Relaxed structures: FeAsS

The amount of Sn in FeAsS was varied, by putting it in place of one As atom in cells of 36, 24 and 12 atoms. In each cell the atoms and the lattice relaxed.

FeAsS (P21/c), relaxed in MS2 (VASP):
{"group": "P2_1/c", "cell": {"a": 5.676, "b": 5.653, "c": 5.695, "beta": 111.95}, "sites": [["As", "4e", 0.3522, 0.131, 0.1274], ["Fe", "4e", 0.2123, 0.5091, 0.2023], ["S", "4e", 0.1539, 0.6277, 0.819]]}

Sn substituting for As in FeAsS (P21/c), 8.33% Sn, spin-polarized, relaxed in PBEsol (our DFT code):
36
Lattice="5.7054 5.6293 -0.0149 2.1467 -5.6022 -5.2752 -3.5132 5.6105 -5.2797" pbc="T T T"
As 0.373 0.757 -9.877
Fe 2.553 5.774 -9.006
S 4.515 4.89 -8.873
Sn 1.52 3.583 -8.633
As 4.98 2.081 -7.255
As -0.707 2.069 -7.245
S 1.994 0.761 -6.971
S 2.027 6.388 -7.012
Fe 4.024 5.583 -6.867
Fe 4.008 -0.033 -6.845
Fe 1.372 -2.836 -6.36
Fe 1.437 8.38 -6.378
Fe 1.386 2.735 -6.263
S 3.398 -2.048 -6.202
S -2.265 3.556 -6.222
S 3.386 3.56 -6.225
As 0.414 -0.733 -5.958
As 0.436 4.86 -5.953
As 3.91 0.767 -4.605
As 3.925 6.368 -4.618
S 6.561 2.122 -4.385
S 1.009 7.615 -4.398
S 0.916 2.057 -4.306
Fe 2.826 -2.768 -4.246
Fe 2.932 2.868 -4.193
Fe 2.98 8.476 -4.238
Fe 0.31 0.06 -3.699
Fe 0.341 5.661 -3.713
S 2.312 -0.751 -3.583
S 2.346 4.869 -3.569
As -0.642 3.552 -3.311
As 5.027 3.587 -3.333
As 2.828 2.068 -1.959
S -0.163 0.755 -1.706
Fe 1.852 -0.049 -1.571
As 3.98 4.894 -0.681

Sn substituting for As in FeAsS (P21/c), 25% Sn, spin-polarized, relaxed in PBEsol (our DFT code):
12
Lattice="-0.0537 -5.6785 0.0246 -5.7447 -0.0546 -0.0105 2.165 0.044 -5.3252" pbc="T T T"
As -1.849 -4.913 -4.627
S 0.932 -3.643 -4.416
Fe -2.903 -2.822 -4.26
Fe 0.316 -5.522 -3.722
S -3.411 -0.787 -3.599
Sn -0.697 -2.042 -3.372
As -2.938 -3.612 -1.965
S -0.209 -4.905 -1.705
Fe -3.884 -0.08 -1.579
Fe -0.826 -2.919 -1.01
S -4.555 -2.13 -0.935
As -1.775 -0.762 -0.675
